Relaxed structures: AlBN2

In AlBN2, every N atom was replaced by P, As or Sb. Each began in the structure of AlBN2, and the atoms and the lattice relaxed within its symmetry.

AlBN2 (P-3m1), unstable to distortion according to a learned potential, relaxed in PBE+D3(BJ):
{"group": "P-3m1", "cell": {"a": 2.866, "c": 13.793}, "sites": [["Al", "2c", 0, 0, 0.1266], ["B", "2c", 0, 0, 0.376], ["N", "2d", "1/3", "2/3", 0.3761], ["N", "2d", "1/3", "2/3", 0.8725]]}

AlBP2 (P-3m1), unstable to distortion according to a learned potential, relaxed in PBE+D3(BJ):
{"group": "P-3m1", "cell": {"a": 3.249, "c": 12.451}, "sites": [["Al", "2c", 0, 0, 0.1879], ["B", "2c", 0, 0, 0.3594], ["P", "2d", "1/3", "2/3", 0.3964], ["P", "2d", "1/3", "2/3", 0.9371]]}
